Relaxed structures: ZrMoN2

In ZrMoN2, every Mo atom was replaced by Al, Ti, Ru or W. Each began in the structure of ZrMoN2, and the atoms and the lattice relaxed within its symmetry.

ZrTiN2 (P-3m1), relaxed in PBE (Quantum ESPRESSO):
{"group": "P-3m1", "cell": {"a": 3.082, "c": 5.474}, "sites": [["N", "2d", "1/3", "2/3", 0.7723], ["Ti", "1a", 0, 0, 0], ["Zr", "1b", 0, 0, 0.5]]}

ZrRuN2 (P-3m1), unstable to distortion according to a learned potential, relaxed in PBE (Quantum ESPRESSO):
{"group": "P-3m1", "cell": {"a": 3.056, "c": 5.525}, "sites": [["N", "2d", "1/3", "2/3", 0.7664], ["Ru", "1a", 0, 0, 0], ["Zr", "1b", 0, 0, 0.5]]}

ZrTiN2 (P-3m1), held on the lattice of ZrMoN2, relaxed in PBE (Quantum ESPRESSO):
{"group": "P-3m1", "cell": {"a": 2.971, "c": 5.852}, "sites": [["N", "2d", "1/3", "2/3", 0.7799], ["Ti", "1a", 0, 0, 0], ["Zr", "1b", 0, 0, 0.5]]}
